Relaxed structures: Mg2Si

In Mg2Si, one Si atom in 16 was replaced by Sn, Sb or Bi. All runs used one cell of 48 atoms, in which the atoms and the lattice relaxed.

Mg2Si (Fm-3m), relaxed in r2SCAN+SOC:
{"group": "Fm-3m", "cell": {"a": 6.338}, "sites": [["Mg", "8c", 0.25, 0.25, 0.25], ["Si", "4a", 0, 0, 0]]}

Sn substituting for Si in Mg2Si (Fm-3m), 1 in 16, relaxed in r2SCAN:
{"group": "Im-3m", "cell": {"a": 12.73}, "sites": [["Mg", "16f", 0.1292, 0.1292, 0.1292], ["Mg", "48k", 0.124, 0.3753, 0.3753], ["Si", "6b", 0, 0, 0.5], ["Si", "24h", 0, 0.2512, 0.2512], ["Sn", "2a", 0, 0, 0]]}

Sn substituting for Si in Mg2Si (Fm-3m), 1 in 16, relaxed in PBEsol:
{"group": "Im-3m", "cell": {"a": 12.704}, "sites": [["Mg", "16f", 0.1293, 0.1293, 0.1293], ["Mg", "48k", 0.124, 0.3753, 0.3753], ["Si", "6b", 0, 0, 0.5], ["Si", "24h", 0, 0.2512, 0.2512], ["Sn", "2a", 0, 0, 0]]}

Sn substituting for Si in Mg2Si (Fm-3m), 1 in 16, relaxed in r2SCAN+SOC:
{"group": "Im-3m", "cell": {"a": 12.73}, "sites": [["Mg", "16f", 0.1292, 0.1292, 0.1292], ["Mg", "48k", 0.124, 0.3753, 0.3753], ["Si", "6b", 0, 0, 0.5], ["Si", "24h", 0, 0.2512, 0.2512], ["Sn", "2a", 0, 0, 0]]}

Sn substituting for Si in Mg2Si (Fm-3m), 1 in 16, relaxed in HSE06:
{"group": "Im-3m", "cell": {"a": 12.73}, "sites": [["Mg", "16f", 0.1294, 0.1294, 0.1294], ["Mg", "48k", 0.124, 0.3754, 0.3754], ["Si", "6b", 0, 0, 0.5], ["Si", "24h", 0, 0.2512, 0.2512], ["Sn", "2a", 0, 0, 0]]}

Sb substituting for Si in Mg2Si (Fm-3m), 1 in 16, relaxed in r2SCAN:
{"group": "Im-3m", "cell": {"a": 12.722}, "sites": [["Mg", "16f", 0.1319, 0.1319, 0.1319], ["Mg", "48k", 0.1236, 0.3755, 0.3755], ["Sb", "2a", 0, 0, 0], ["Si", "6b", 0, 0, 0.5], ["Si", "24h", 0, 0.2506, 0.2506]]}

Sb substituting for Si in Mg2Si (Fm-3m), 1 in 16, relaxed in PBEsol:
{"group": "Im-3m", "cell": {"a": 12.696}, "sites": [["Mg", "16f", 0.1319, 0.1319, 0.1319], ["Mg", "48k", 0.1237, 0.3755, 0.3755], ["Sb", "2a", 0, 0, 0], ["Si", "6b", 0, 0, 0.5], ["Si", "24h", 0, 0.2507, 0.2507]]}

Sb substituting for Si in Mg2Si (Fm-3m), 1 in 16, relaxed in r2SCAN+SOC:
{"group": "Im-3m", "cell": {"a": 12.721}, "sites": [["Mg", "16f", 0.1319, 0.1319, 0.1319], ["Mg", "48k", 0.1236, 0.3755, 0.3755], ["Sb", "2a", 0, 0, 0], ["Si", "6b", 0, 0, 0.5], ["Si", "24h", 0, 0.2506, 0.2506]]}

Sb substituting for Si in Mg2Si (Fm-3m), 1 in 16, relaxed in HSE06:
{"group": "Im-3m", "cell": {"a": 12.722}, "sites": [["Mg", "16f", 0.1321, 0.1321, 0.1321], ["Mg", "48k", 0.1238, 0.3753, 0.3753], ["Sb", "2a", 0, 0, 0], ["Si", "6b", 0, 0, 0.5], ["Si", "24h", 0, 0.2507, 0.2507]]}

Bi substituting for Si in Mg2Si (Fm-3m), 1 in 16, relaxed in r2SCAN:
{"group": "Im-3m", "cell": {"a": 12.739}, "sites": [["Bi", "2a", 0, 0, 0], ["Mg", "16f", 0.1332, 0.1332, 0.1332], ["Mg", "48k", 0.1233, 0.3756, 0.3756], ["Si", "6b", 0, 0, 0.5], ["Si", "24h", 0, 0.251, 0.251]]}

Bi substituting for Si in Mg2Si (Fm-3m), 1 in 16, relaxed in PBEsol:
{"group": "Im-3m", "cell": {"a": 12.714}, "sites": [["Bi", "2a", 0, 0, 0], ["Mg", "16f", 0.1334, 0.1334, 0.1334], ["Mg", "48k", 0.1233, 0.3756, 0.3756], ["Si", "6b", 0, 0, 0.5], ["Si", "24h", 0, 0.2511, 0.2511]]}

Bi substituting for Si in Mg2Si (Fm-3m), 1 in 16, relaxed in r2SCAN+SOC:
{"group": "Im-3m", "cell": {"a": 12.738}, "sites": [["Bi", "2a", 0, 0, 0], ["Mg", "16f", 0.1332, 0.1332, 0.1332], ["Mg", "48k", 0.1233, 0.3756, 0.3756], ["Si", "6b", 0, 0, 0.5], ["Si", "24h", 0, 0.251, 0.251]]}

Bi substituting for Si in Mg2Si (Fm-3m), 1 in 16, relaxed in HSE06:
{"group": "Im-3m", "cell": {"a": 12.74}, "sites": [["Bi", "2a", 0, 0, 0], ["Mg", "16f", 0.1335, 0.1335, 0.1335], ["Mg", "48k", 0.1234, 0.3755, 0.3755], ["Si", "6b", 0, 0, 0.5], ["Si", "24h", 0, 0.251, 0.251]]}
